LaZrCo2Si2 (P-3m1)

This crystal was derived from LaZrNi2Ge2 (P-3m1) by replacing Ni by Co, then replacing Ge by Si.

We optimised the atoms and lattice with plane-wave r2SCAN in VASP, keeping the symmetry. We then ran RPA@r2SCAN (VASP) on the result. For comparison we relaxed it with PBEsol (VASP) and the machine-learned potential MACE-MPA-0.

Computing times, on virtual CPUs of a shared Intel Xeon server
Method | k-points | One run
r2SCAN (VASP) | 10×10×5 | not given
r2SCAN (GPAW) | 10×10×5 | 3.9 min on 8 CPUs
PBEsol (VASP) | 10×10×5 | not given
v2-sregTM (VASP) | 10×10×5 | not given
RPA@r2SCAN (VASP) | n/a | not given
MACE-MPA-0 | n/a | under 1 s on 1 CPU
PBEsol+DMFT (w2dynamics) | 12×12×6 | not given
One run is the wall time to compute the 6-atom cell from scratch, at fixed geometry with those k-points, plus any analysis of its bands, orbitals and charges, which differs between methods. The RPA's time for a cell covers about twenty starts of its program, on the primitive cell and several k-meshes, which count as one run. DMFT's k-points and times are for primitive cells, which can have fewer atoms, and one run covers its bands and all the iterations of its loop.

The properties listed below are for a state with no moment on Co. The RPA's numerical error is about 5 meV per atom in a crystal with a clear gap and 15 in one without, or at times three times that, so it doesn't resolve smaller differences. Its formation energies count from magnetic elements whose own energies can be 0.1 to 0.2 eV per atom off. The density of states is a broadened average over interpolated bands, and can be 20% or more from the value at the Fermi level itself.

Property | Method and value
Formation energy (eV/atom) | r2SCAN gives −0.656, PBEsol gives −0.745, RPA@r2SCAN gives −0.626, MACE-MPA-0 gives −0.691
Volume per atom (Å³) | r2SCAN gives 17.67, PBEsol gives 17.22, MACE-MPA-0 gives 18.00
Bulk modulus (GPa) | MACE-MPA-0 gives 116
Density of states within 0.4 eV of E_F (states/eV per atom) | r2SCAN gives 0.75, PBEsol gives 0.81

It has no band gap in r2SCAN, and the states at the Fermi level are mainly Co d. Dynamical mean-field theory (PBEsol+DMFT in w2dynamics; U = 7.3 eV and J = 0.88 eV on Co d; no 4f states) describes the paramagnet at 600 K. Such results depend on U and J. The paramagnet is a Fermi liquid. It has a mass enhancement of 1.3 and no large unscreened d moment.

At 0 K, MACE-MPA-0 finds no imaginary vibration in a supercell of 24 atoms.

The crystal is trigonal (P-3m1). Its primitive cell in extended XYZ format, in Å:
6
Lattice="4.1458 0 0 -2.0729 3.5903 0 0 0 7.1242" pbc="T T T"
Co 0 2.394 2.519
Co 2.073 1.197 4.606
Si 0 2.394 5.048
Si 2.073 1.197 2.076
Zr 0 0 3.562
La 0 0 0